Ag7Pt (Fm-3m)

Ag7Pt was modelled from Rh7Pt (Fm-3m) by replacing Rh by Ag.

The geometry is from r2SCAN (our DFT code, 500 eV cutoff) under symmetry constraints. Values from PBEsol (our DFT code) and the machine-learned potential PET-OMAD-S follow a separate relaxation.

Computing times, on virtual CPUs of a shared AMD EPYC server
Method | k-points | One run
r2SCAN (our DFT code) | 9×9×9 | 39 s on 1 CPU
PBEsol (our DFT code) | 9×9×9 | 29 s on 1 CPU
MS2 (VASP) | 9×9×9 | not given
HSE06 (our DFT code) | 7×7×7 | 32 s on 8 CPUs
HSEsol (our DFT code) | 7×7×7 | 26 s on 8 CPUs
PET-OMAD-S | n/a | under 1 s on 1 CPU
One run is the wall time to compute the 8-atom cell from scratch, at fixed geometry with those k-points, plus any analysis of its bands, orbitals and charges, which differs between methods.

The resistivity is only the part that phonons cause in a perfect, ordered crystal, by the Boltzmann equation with harmonic phonons and no thermal expansion. In tests, half of 74 compounds measured 1.1 to 2 times r2SCAN's value, or 1.2 to 2.1 times PBEsol's, in part from their defects. A quarter measured more, carbides often several times as much, and a few about a third less than was computed. Spin-orbit coupling is left out, and can matter with Pt: in tests with Ta, W, Re, Ir and Pt, leaving it out put the resistivity 4 to 36% low. The density of states is a broadened average over interpolated bands, and can be 20% or more from the value at the Fermi level itself.

The crystal is cubic (Fm-3m). Its primitive cell in POSCAR format:
Ag7Pt
1.0
0 4.0733 4.0733
4.0733 0 4.0733
4.0733 4.0733 0
Ag Pt
7 1
Direct
0 0 0
0.5 0 0
0.5 0 0.5
0 0.5 0.5
0 0.5 0
0.5 0.5 0
0 0 0.5
0.5 0.5 0.5

At 0 K, r2SCAN finds no imaginary vibration in a supercell of 64 atoms.

Property | r2SCAN | PBEsol | PET-OMAD-S
Formation energy (eV/atom) | −0.027 | −0.011 | −0.007
Volume per atom (Å³) | 16.90 | 16.33 | 16.32
Resistivity from phonons at 300 K (mean over directions), in μΩ cm | 2.60 | 2.46 | n/a
Bulk modulus (GPa) | n/a | 139 | 133
Density of states at E_F (states/eV per atom) | 0.22 | 0.23 | n/a
Shear modulus (GPa) | n/a | 46 | 46

It has no band gap in r2SCAN, and the states at the Fermi level are mainly Ag s and Ag p. It has none in HSE06 or HSEsol either. The tight-binding model GFN1-xTB has no result, as it failed a test of convergence.